Computed properties of AgIr2Cu21 (P2/m)

AgIr2Cu21 was built from AgCu7 (Pmmm) by replacing 66.7% of the Ag by Ir in an ordered pattern.

The geometry is from PBEsol (420 eV cutoff) under symmetry constraints. Single-point runs followed with the hybrid HISS. Values from the hybrid HSE06 and the machine-learned potential PET-MAD-S 1.6 follow a separate relaxation.

Computing times, on virtual CPUs of a shared AMD EPYC server
Method | k-points | One run
PBEsol | 7×5×3 | 2.5 min on 2 CPUs
r2SCAN | 7×5×3 | 1.7 min on 2 CPUs
HISS | 7×5×3 | 2.1 min on 16 CPUs
HSE06 | 7×5×3 | 2.5 min on 16 CPUs
PET-MAD-S 1.6 | n/a | under 1 s on 1 CPU
One run is the wall time to compute the 24-atom cell from scratch, at fixed geometry with those k-points, plus any analysis of its bands, orbitals and charges, which differs between methods.

HSE06 tends to make a metal's bands too wide and its moments too large, so a GGA is often nearer to measurement. HISS tends to make a metal's bands too wide and its moments too large, so a GGA is often nearer to measurement. HISS is a doubly range-separated hybrid on PBE, with exact exchange only at middle range. The density of states is a broadened average over interpolated bands, and can be 20% or more from the value at the Fermi level itself.

Monoclinic, P2/m (No. 10), with a = 4.389 Å, b = 10.297 Å, c = 6.297 Å, β = 92.4°
Cu 2m (0.334, 0, 0.167), 1c (0, 0, 1/2), 4o (0.336, 0.2442, 0.170), 2k (0, 0.2412, 1/2), 4o (0.834, 0.1218, 0.166), 2l (1/2, 0.1214, 1/2), 4o (0.159, 0.3655, 0.837), 2l (1/2, 0.3653, 1/2)
Ir 2n (0.347, 1/2, 0.164)
Ag 1f (0, 1/2, 1/2)

Property | Method and value
Formation energy (eV/atom) | PBEsol gives 0.068, HSE06 gives 0.071, PET-MAD-S 1.6 gives 0.057
Volume per atom (Å³) | PBEsol gives 11.85, HSE06 gives 12.45, PET-MAD-S 1.6 gives 12.03
Bulk modulus (GPa) | PET-MAD-S 1.6 gives 146
Density of states within 0.4 eV of E_F (states/eV per atom) | PBEsol gives 0.46, HSE06 gives 0.32, HISS gives 0.29

It has no band gap in PBEsol, and the states at the Fermi level are mainly Ir d and Cu d. It has none in HISS or HSE06 either.

At 0 K, PET-MAD-S 1.6 finds no imaginary vibration in a supercell of 48 atoms. In PBEsol it is unstable against its elements.